Relaxed structures: CdZnTe2

Biaxial strain was applied to CdZnTe2 in the (0001) plane. Positive strain is tensile. Indices refer to the conventional cell of the ordered crystal (P3m1). The atoms and the rest of the lattice relaxed, so that the only stress is the imposed one.

CdZnTe2 (P3m1), -0.8% biaxial strain in the (0001) plane, relaxed in PBEsol (GPAW):
{"group": "P3m1", "cell": {"a": 4.374, "c": 14.692}, "sites": [["Cd", "1a", 0, 0, 0.7382], ["Cd", "1c", "2/3", "1/3", 0.0023], ["Te", "1a", 0, 0, 0.0772], ["Te", "1a", 0, 0, 0.5485], ["Te", "1c", "2/3", "1/3", 0.3124], ["Te", "1c", "2/3", "1/3", 0.8133], ["Zn", "1a", 0, 0, 0.2558], ["Zn", "1c", "2/3", "1/3", 0.4917]]}

CdZnTe2 (P3m1), -0.8% biaxial strain in the (0001) plane, relaxed in PBE (CP2K):
{"group": "P3m1", "cell": {"a": 4.483, "c": 15.025}, "sites": [["Cd", "1a", 0, 0, 0.738], ["Cd", "1c", "2/3", "1/3", 0.0023], ["Te", "1a", 0, 0, 0.0771], ["Te", "1a", 0, 0, 0.548], ["Te", "1c", "2/3", "1/3", 0.3126], ["Te", "1c", "2/3", "1/3", 0.8125], ["Zn", "1a", 0, 0, 0.2565], ["Zn", "1c", "2/3", "1/3", 0.4923]]}

CdZnTe2 (P3m1), +0.8% biaxial strain in the (0001) plane, relaxed in PBEsol (GPAW):
{"group": "P3m1", "cell": {"a": 4.444, "c": 14.54}, "sites": [["Cd", "1a", 0, 0, 0.74], ["Cd", "1c", "2/3", "1/3", 0.0036], ["Te", "1a", 0, 0, 0.0754], ["Te", "1a", 0, 0, 0.5478], ["Te", "1c", "2/3", "1/3", 0.3112], ["Te", "1c", "2/3", "1/3", 0.8121], ["Zn", "1a", 0, 0, 0.2564], ["Zn", "1c", "2/3", "1/3", 0.4928]]}

CdZnTe2 (P3m1), +0.8% biaxial strain in the (0001) plane, relaxed in PBE (CP2K):
{"group": "P3m1", "cell": {"a": 4.556, "c": 14.88}, "sites": [["Cd", "1a", 0, 0, 0.74], ["Cd", "1c", "2/3", "1/3", 0.0038], ["Te", "1a", 0, 0, 0.0756], ["Te", "1a", 0, 0, 0.5475], ["Te", "1c", "2/3", "1/3", 0.3114], ["Te", "1c", "2/3", "1/3", 0.8117], ["Zn", "1a", 0, 0, 0.2567], ["Zn", "1c", "2/3", "1/3", 0.4928]]}

CdZnTe2 (P3m1), +1.6% biaxial strain in the (0001) plane, relaxed in PBEsol (GPAW):
{"group": "P3m1", "cell": {"a": 4.48, "c": 14.466}, "sites": [["Cd", "1a", 0, 0, 0.741], ["Cd", "1c", "2/3", "1/3", 0.0043], ["Te", "1a", 0, 0, 0.0746], ["Te", "1a", 0, 0, 0.5475], ["Te", "1c", "2/3", "1/3", 0.3107], ["Te", "1c", "2/3", "1/3", 0.8115], ["Zn", "1a", 0, 0, 0.2566], ["Zn", "1c", "2/3", "1/3", 0.4933]]}

CdZnTe2 (P3m1), +1.6% biaxial strain in the (0001) plane, relaxed in PBE (CP2K):
{"group": "P3m1", "cell": {"a": 4.592, "c": 14.808}, "sites": [["Cd", "1a", 0, 0, 0.7409], ["Cd", "1c", "2/3", "1/3", 0.0045], ["Te", "1a", 0, 0, 0.0748], ["Te", "1a", 0, 0, 0.5472], ["Te", "1c", "2/3", "1/3", 0.3108], ["Te", "1c", "2/3", "1/3", 0.8112], ["Zn", "1a", 0, 0, 0.2568], ["Zn", "1c", "2/3", "1/3", 0.4931]]}

CdZnTe2 (P3m1), +1.6% biaxial strain in the (0001) plane, other dimensions held, relaxed in PBEsol (GPAW):
{"group": "P3m1", "cell": {"a": 4.48, "c": 14.621}, "sites": [["Cd", "1a", 0, 0, 0.7405], ["Cd", "1c", "2/3", "1/3", 0.0039], ["Te", "1a", 0, 0, 0.0751], ["Te", "1a", 0, 0, 0.548], ["Te", "1c", "2/3", "1/3", 0.3112], ["Te", "1c", "2/3", "1/3", 0.812], ["Zn", "1a", 0, 0, 0.2561], ["Zn", "1c", "2/3", "1/3", 0.4928]]}

CdZnTe2 (P3m1), +1.6% biaxial strain in the (0001) plane, other dimensions held, relaxed in PBE (CP2K):
{"group": "P3m1", "cell": {"a": 4.592, "c": 14.954}, "sites": [["Cd", "1a", 0, 0, 0.7404], ["Cd", "1c", "2/3", "1/3", 0.004], ["Te", "1a", 0, 0, 0.0752], ["Te", "1a", 0, 0, 0.5476], ["Te", "1c", "2/3", "1/3", 0.3113], ["Te", "1c", "2/3", "1/3", 0.8115], ["Zn", "1a", 0, 0, 0.2566], ["Zn", "1c", "2/3", "1/3", 0.4927]]}
